Computed properties of BiSbPI (P3m1)

The starting structure is that of BiTe (P-3m1), with half of the Bi replaced by Sb and Te replaced by equal parts of P and I in one ordered arrangement.

How was it computed?
PBE+D3(BJ): plane-wave DFT (VASP), gave the structure

Computing times, on virtual CPUs of a shared server
Method | k-points | One run
PBE+D3(BJ) (VASP) | 9×9×1 | 7.5 min on 1 CPU
One run is the wall time to compute the 12-atom cell from scratch, at fixed geometry with those k-points, plus any analysis of its bands, orbitals and charges, which differs between methods.

A machine-learned potential finds that this structure, once disturbed, distorts and gains at least 33 meV per atom. The density of states is a broadened average over interpolated bands, and can be 20% or more from the value at the Fermi level itself. The formation energy's elemental references include the I2 molecule and orthorhombic P.

Where are the atoms?
The crystal is trigonal (P3m1). Its primitive cell in extended XYZ format, in Å:
12
Lattice="3.9747 0 0 -1.9873 3.4422 0 0 0 25.3138" pbc="T T T"
P 0 2.295 1.809
P 0 0 15.666
P 1.987 1.147 5.502
Sb 0 2.295 6.863
Sb 1.987 1.147 11.892
Sb 0 2.295 13.616
I 1.987 1.147 24.662
I 0 0 9.255
I 0 2.295 19.889
Bi 1.987 1.147 17.135
Bi 0 0 22.353
Bi 0 0 3.241

What does the calculation predict?
Method | Formation energy (eV/atom) | Volume per atom (Å³) | Density of states within 0.4 eV of E_F (states/eV per atom)
PBE+D3(BJ) | −0.089 | 28.86 | 0.40

It has no band gap in PBE+D3(BJ).